Relaxed structures: Ta2Ir5RuSi4

In Ta2Ir5RuSi4, every Si atom was replaced by C, Al or Ge. Each began in the structure of Ta2Ir5RuSi4, and the atoms and the lattice relaxed within its symmetry.

Ta2Ir5RuSi4 (I4/mmm), relaxed in r2SCAN+SOC:
{"group": "I4/mmm", "cell": {"a": 4.053, "c": 20.115}, "sites": [["Ir", "2b", 0, 0, 0.5], ["Ir", "4e", 0, 0, 0.1463], ["Ir", "4e", 0, 0, 0.3515], ["Ru", "2a", 0, 0, 0], ["Si", "8g", 0, 0.5, 0.077], ["Ta", "4d", 0, 0.5, 0.25]]}

Ta2Ir5RuSi4 (I4/mmm), relaxed in HSE06:
{"group": "I4/mmm", "cell": {"a": 4.037, "c": 20.105}, "sites": [["Ir", "2b", 0, 0, 0.5], ["Ir", "4e", 0, 0, 0.1457], ["Ir", "4e", 0, 0, 0.3527], ["Ru", "2a", 0, 0, 0], ["Si", "8g", 0, 0.5, 0.0768], ["Ta", "4d", 0, 0.5, 0.25]]}

Ta2Ir5RuC4 (I4/mmm), unstable to distortion according to a learned potential, relaxed in PBEsol:
{"group": "I4/mmm", "cell": {"a": 3.82, "c": 19.001}, "sites": [["C", "8g", 0, 0.5, 0.0728], ["Ir", "2b", 0, 0, 0.5], ["Ir", "4e", 0, 0, 0.1391], ["Ir", "4e", 0, 0, 0.3601], ["Ru", "2a", 0, 0, 0], ["Ta", "4d", 0, 0.5, 0.25]]}

Ta2Ir5RuC4 (I4/mmm), unstable to distortion according to a learned potential, relaxed in HSE06:
{"group": "I4/mmm", "cell": {"a": 3.818, "c": 19.032}, "sites": [["C", "8g", 0, 0.5, 0.0733], ["Ir", "2b", 0, 0, 0.5], ["Ir", "4e", 0, 0, 0.1384], ["Ir", "4e", 0, 0, 0.3608], ["Ru", "2a", 0, 0, 0], ["Ta", "4d", 0, 0.5, 0.25]]}

Ta2Ir5RuC4 (I4/mmm), unstable to distortion according to a learned potential, relaxed in HISS:
{"group": "I4/mmm", "cell": {"a": 3.801, "c": 18.974}, "sites": [["C", "8g", 0, 0.5, 0.0736], ["Ir", "2b", 0, 0, 0.5], ["Ir", "4e", 0, 0, 0.1378], ["Ir", "4e", 0, 0, 0.3613], ["Ru", "2a", 0, 0, 0], ["Ta", "4d", 0, 0.5, 0.25]]}

Ta2Ir5RuAl4 (I4/mmm), relaxed in PBEsol:
{"group": "I4/mmm", "cell": {"a": 4.114, "c": 19.925}, "sites": [["Al", "8g", 0, 0.5, 0.0766], ["Ir", "2b", 0, 0, 0.5], ["Ir", "4e", 0, 0, 0.1552], ["Ir", "4e", 0, 0, 0.3447], ["Ru", "2a", 0, 0, 0], ["Ta", "4d", 0, 0.5, 0.25]]}

Ta2Ir5RuAl4 (I4/mmm), relaxed in HSE06:
{"group": "I4/mmm", "cell": {"a": 4.119, "c": 19.855}, "sites": [["Al", "8g", 0, 0.5, 0.0763], ["Ir", "2b", 0, 0, 0.5], ["Ir", "4e", 0, 0, 0.1543], ["Ir", "4e", 0, 0, 0.3461], ["Ru", "2a", 0, 0, 0], ["Ta", "4d", 0, 0.5, 0.25]]}

Ta2Ir5RuAl4 (I4/mmm), relaxed in HISS:
{"group": "I4/mmm", "cell": {"a": 4.106, "c": 19.766}, "sites": [["Al", "8g", 0, 0.5, 0.0763], ["Ir", "2b", 0, 0, 0.5], ["Ir", "4e", 0, 0, 0.1539], ["Ir", "4e", 0, 0, 0.3467], ["Ru", "2a", 0, 0, 0], ["Ta", "4d", 0, 0.5, 0.25]]}

Ta2Ir5RuGe4 (I4/mmm), relaxed in PBEsol:
{"group": "I4/mmm", "cell": {"a": 4.096, "c": 20.7}, "sites": [["Ge", "8g", 0, 0.5, 0.0783], ["Ir", "2b", 0, 0, 0.5], ["Ir", "4e", 0, 0, 0.1537], ["Ir", "4e", 0, 0, 0.3415], ["Ru", "2a", 0, 0, 0], ["Ta", "4d", 0, 0.5, 0.25]]}

Ta2Ir5RuGe4 (I4/mmm), relaxed in r2SCAN+SOC:
{"group": "I4/mmm", "cell": {"a": 4.112, "c": 20.757}, "sites": [["Ge", "8g", 0, 0.5, 0.0783], ["Ir", "2b", 0, 0, 0.5], ["Ir", "4e", 0, 0, 0.1523], ["Ir", "4e", 0, 0, 0.3415], ["Ru", "2a", 0, 0, 0], ["Ta", "4d", 0, 0.5, 0.25]]}

Ta2Ir5RuGe4 (I4/mmm), relaxed in HSE06:
{"group": "I4/mmm", "cell": {"a": 4.099, "c": 20.67}, "sites": [["Ge", "8g", 0, 0.5, 0.0781], ["Ir", "2b", 0, 0, 0.5], ["Ir", "4e", 0, 0, 0.1519], ["Ir", "4e", 0, 0, 0.3426], ["Ru", "2a", 0, 0, 0], ["Ta", "4d", 0, 0.5, 0.25]]}

Ta2Ir5RuGe4 (I4/mmm), relaxed in HISS:
{"group": "I4/mmm", "cell": {"a": 4.087, "c": 20.514}, "sites": [["Ge", "8g", 0, 0.5, 0.078], ["Ir", "2b", 0, 0, 0.5], ["Ir", "4e", 0, 0, 0.1509], ["Ir", "4e", 0, 0, 0.3443], ["Ru", "2a", 0, 0, 0], ["Ta", "4d", 0, 0.5, 0.25]]}

Ta2Ir5RuGe4 (I4/mmm), held on the lattice of Ta2Ir5RuSi4, relaxed in r2SCAN:
{"group": "I4/mmm", "cell": {"a": 4.045, "c": 20.194}, "sites": [["Ge", "8g", 0, 0.5, 0.0782], ["Ir", "2b", 0, 0, 0.5], ["Ir", "4e", 0, 0, 0.153], ["Ir", "4e", 0, 0, 0.3432], ["Ru", "2a", 0, 0, 0], ["Ta", "4d", 0, 0.5, 0.25]]}

Ta2Ir5RuGe4 (I4/mmm), held on the lattice of Ta2Ir5RuSi4, relaxed in PBEsol:
{"group": "I4/mmm", "cell": {"a": 4.041, "c": 20.096}, "sites": [["Ge", "8g", 0, 0.5, 0.0782], ["Ir", "2b", 0, 0, 0.5], ["Ir", "4e", 0, 0, 0.1538], ["Ir", "4e", 0, 0, 0.3429], ["Ru", "2a", 0, 0, 0], ["Ta", "4d", 0, 0.5, 0.25]]}

Ta2Ir5RuGe4 (I4/mmm), held on the lattice of Ta2Ir5RuSi4, relaxed in HSE06:
{"group": "I4/mmm", "cell": {"a": 4.037, "c": 20.103}, "sites": [["Ge", "8g", 0, 0.5, 0.078], ["Ir", "2b", 0, 0, 0.5], ["Ir", "4e", 0, 0, 0.1523], ["Ir", "4e", 0, 0, 0.344], ["Ru", "2a", 0, 0, 0], ["Ta", "4d", 0, 0.5, 0.25]]}

Ta2Ir5RuGe4 (I4/mmm), held on the lattice of Ta2Ir5RuSi4, relaxed in HISS:
{"group": "I4/mmm", "cell": {"a": 4.02, "c": 20.023}, "sites": [["Ge", "8g", 0, 0.5, 0.0779], ["Ir", "2b", 0, 0, 0.5], ["Ir", "4e", 0, 0, 0.1514], ["Ir", "4e", 0, 0, 0.3452], ["Ru", "2a", 0, 0, 0], ["Ta", "4d", 0, 0.5, 0.25]]}
